Relaxed structures: HfO2

The amount of Cu in HfO2 was varied, by putting it in place of one Hf atom in cells of 24 and 12 atoms. In each cell the atoms and the lattice relaxed.

Cu substituting for Hf in HfO2 (P21/c), 12.5% Cu, spin-polarized, relaxed in PBEsol (Quantum ESPRESSO):
24
Lattice="4.2273 -0.0735 5.2187 -5.1293 5.162 -0.0533 -5.0486 -5.0821 0.0258" pbc="T T T"
O -7.4 1.302 0.131
O -2.148 1.166 0.282
O -5.558 -0.851 0.705
O -0.425 -0.953 0.772
Hf -3.864 0.285 1.035
Hf -8.941 0.226 1.087
Hf -1.685 2.765 1.451
Hf -1.667 -2.351 1.553
O -5.133 1.644 1.849
O -4.993 -3.399 1.856
O -3.18 3.902 2.446
O -3.192 -1.165 2.453
O -2.774 1.301 2.74
O -2.812 -3.787 2.84
O -0.902 3.435 3.324
O -0.851 -1.655 3.362
Cu -4.375 -2.637 3.46
Hf -4.34 2.337 3.676
Hf -2.087 -0.217 4.083
Hf 2.97 -0.238 4.182
O -0.337 0.899 4.394
O -5.515 0.931 4.493
O -3.647 -1.454 5.01
O 1.45 -1.41 5.109

Cu substituting for Hf in HfO2 (P21/c), 25% Cu, spin-polarized, relaxed in PBEsol (Quantum ESPRESSO):
12
Lattice="5.0964 -0.1146 0.032 -0.1169 5.045 -0.0899 -0.8435 -0.0696 5.1774" pbc="T T T"
O 2.925 0.929 0.386
O 4.611 3.919 0.56
Hf 1.196 0.169 1.114
Hf 3.37 2.612 1.44
O -0.138 1.477 2.006
O 1.935 3.83 2.302
O 2.151 1.289 2.864
O 4.261 3.405 3.193
Cu 0.615 2.364 3.442
Hf 2.9 4.739 4.005
O -0.409 1.01 4.555
O 1.398 3.422 4.851
